Relaxed structures: AlBNP

A uniaxial stress strained AlBNP along [11-20]. Positive strain is tensile. Indices refer to the conventional cell of the ordered crystal (P-6m2). The atoms and the rest of the lattice relaxed, so that the only stress is the imposed one.

AlBNP (P-6m2), -2% uniaxial strain along [11-20], relaxed in PBE+D3(BJ) (VASP):
{"group": "Amm2", "cell": {"a": 6.499, "b": 3.093, "c": 5.508}, "sites": [["Al", "2a", 0, 0, 0.0028], ["B", "2b", 0.5, 0, 0.9977], ["N", "2a", 0, 0, 0.3325], ["P", "2b", 0.5, 0, 0.6671]]}

AlBNP (P-6m2), -1% uniaxial strain along [11-20], relaxed in PBE+D3(BJ) (VASP):
{"group": "Amm2", "cell": {"a": 6.501, "b": 3.125, "c": 5.488}, "sites": [["Al", "2a", 0, 0, 0.001], ["B", "2b", 0.5, 0, 0.9993], ["N", "2a", 0, 0, 0.3325], ["P", "2b", 0.5, 0, 0.6673]]}

AlBNP (P-6m2), +1% uniaxial strain along [11-20], relaxed in PBE+D3(BJ) (VASP):
{"group": "Amm2", "cell": {"a": 6.502, "b": 3.188, "c": 5.447}, "sites": [["Al", "2a", 0, 0, 0.001], ["B", "2b", 0.5, 0, 0.9992], ["N", "2a", 0, 0, 0.6659], ["P", "2b", 0.5, 0, 0.3339]]}

AlBNP (P-6m2), +2% uniaxial strain along [11-20], relaxed in PBE+D3(BJ) (VASP):
{"group": "Amm2", "cell": {"a": 6.501, "b": 3.22, "c": 5.428}, "sites": [["Al", "2a", 0, 0, 0.0021], ["B", "2b", 0.5, 0, 0.9984], ["N", "2a", 0, 0, 0.6652], ["P", "2b", 0.5, 0, 0.3343]]}

AlBNP (P-6m2), +2% uniaxial strain along [11-20], other dimensions held, relaxed in PBE+D3(BJ) (VASP):
{"group": "Amm2", "cell": {"a": 6.503, "b": 3.22, "c": 5.467}, "sites": [["Al", "2a", 0, 0, 0.0013], ["B", "2b", 0.5, 0, 0.9991], ["N", "2a", 0, 0, 0.6654], ["P", "2b", 0.5, 0, 0.3342]]}
